Relaxed structures: C

The crystal structure of C was changed from R-3m to diamond or lonsdaleite. The composition was held, and the atoms and the lattice relaxed within each structure's symmetry.

C (P63/mmc), relaxed in rev-vdW-DF2 (Quantum ESPRESSO):
{"group": "P6_3/mmc", "cell": {"a": 2.512, "c": 4.183}, "sites": [["C", "4f", "1/3", "2/3", 0.0628]]}
